Relaxed structures: CrSBr

In CrSBr, every Cr atom was replaced by Ni, Ga or Lu. Each began in the structure of CrSBr, and the atoms and the lattice relaxed within its symmetry.

LuSBr (Pmmn), relaxed in rev-vdW-DF2 (VASP):
{"group": "Pmmn", "origin": 2, "cell": {"a": 3.923, "b": 5.257, "c": 7.999}, "sites": [["Br", "2a", 0.25, 0.25, 0.3755], ["Lu", "2b", 0.25, 0.75, 0.8648], ["S", "2a", 0.25, 0.25, 0.9077]]}
